Relaxed structures: Cu2SiSe4

Biaxial strain was applied to Cu2SiSe4 in the (110) plane. Positive strain is tensile. Indices refer to the conventional cell of the ordered crystal (I-42m). The atoms and the rest of the lattice relaxed, so that the only stress is the imposed one.

Cu2SiSe4 (I-42m), relaxed in PBEsol (GPAW):
{"group": "I-42m", "cell": {"a": 5.308, "c": 10.519}, "sites": [["Cu", "4d", 0, 0.5, 0.25], ["Se", "8i", 0.2385, 0.2385, 0.6145], ["Si", "2a", 0, 0, 0]]}

Cu2SiSe4 (I-42m), +0.8% biaxial strain in the (110) plane, relaxed in r2SCAN (VASP):
{"group": "Fmm2", "cell": {"a": 7.622, "b": 7.753, "c": 10.535}, "sites": [["Cu", "8b", 0.25, 0.25, 0.2489], ["Se", "8c", 0, 0.2499, 0.8831], ["Se", "8d", 0.2478, 0, 0.618], ["Si", "4a", 0, 0, 0.9999]]}

Cu2SiSe4 (I-42m), +0.8% biaxial strain in the (110) plane, relaxed in PBEsol (GPAW):
{"group": "Fmm2", "cell": {"a": 7.434, "b": 7.568, "c": 10.603}, "sites": [["Cu", "8b", 0.25, 0.25, 0.2489], ["Se", "8c", 0, 0.2403, 0.3858], ["Se", "8d", 0.2378, 0, 0.6153], ["Si", "4a", 0, 0, 0.9999]]}

Cu2SiSe4 (I-42m), +1.6% biaxial strain in the (110) plane, relaxed in r2SCAN (VASP):
{"group": "Fmm2", "cell": {"a": 7.553, "b": 7.815, "c": 10.619}, "sites": [["Cu", "8b", 0.25, 0.25, 0.2521], ["Se", "8c", 0, 0.2483, 0.1165], ["Se", "8d", 0.2472, 0, 0.3812], ["Si", "4a", 0, 0, 0.0002]]}

Cu2SiSe4 (I-42m), +1.6% biaxial strain in the (110) plane, relaxed in PBEsol (GPAW):
{"group": "Fmm2", "cell": {"a": 7.364, "b": 7.628, "c": 10.687}, "sites": [["Cu", "8b", 0.25, 0.25, 0.2522], ["Se", "8c", 0, 0.242, 0.6139], ["Se", "8d", 0.2371, 0, 0.3838], ["Si", "4a", 0, 0, 0.0001]]}

Cu2SiSe4 (I-42m), +2.4% biaxial strain in the (110) plane, relaxed in r2SCAN (VASP):
{"group": "Fmm2", "cell": {"a": 7.486, "b": 7.876, "c": 10.702}, "sites": [["Cu", "8b", 0.25, 0.25, 0.2469], ["Se", "8c", 0, 0.2467, 0.8838], ["Se", "8d", 0.2468, 0, 0.6195], ["Si", "4a", 0, 0, 0.9996]]}

Cu2SiSe4 (I-42m), +2.4% biaxial strain in the (110) plane, relaxed in PBEsol (GPAW):
{"group": "Fmm2", "cell": {"a": 7.296, "b": 7.688, "c": 10.771}, "sites": [["Cu", "8b", 0.25, 0.25, 0.2532], ["Se", "8c", 0, 0.2437, 0.6137], ["Se", "8d", 0.2364, 0, 0.383], ["Si", "4a", 0, 0, 0.0002]]}

Cu2SiSe4 (I-42m), +2.4% biaxial strain in the (110) plane, other dimensions held, relaxed in r2SCAN (VASP):
{"group": "Fmm2", "cell": {"a": 7.692, "b": 7.876, "c": 10.702}, "sites": [["Cu", "8b", 0.25, 0.25, 0.2485], ["Se", "8c", 0, 0.2445, 0.8814], ["Se", "8d", 0.2476, 0, 0.1201], ["Si", "4a", 0, 0, 0.9999]]}

Cu2SiSe4 (I-42m), +2.4% biaxial strain in the (110) plane, other dimensions held, relaxed in PBEsol (GPAW):
{"group": "Fmm2", "cell": {"a": 7.507, "b": 7.688, "c": 10.771}, "sites": [["Cu", "8b", 0.25, 0.25, 0.2515], ["Se", "8c", 0, 0.246, 0.6161], ["Se", "8d", 0.2427, 0, 0.3823], ["Si", "4a", 0, 0, 0.0001]]}
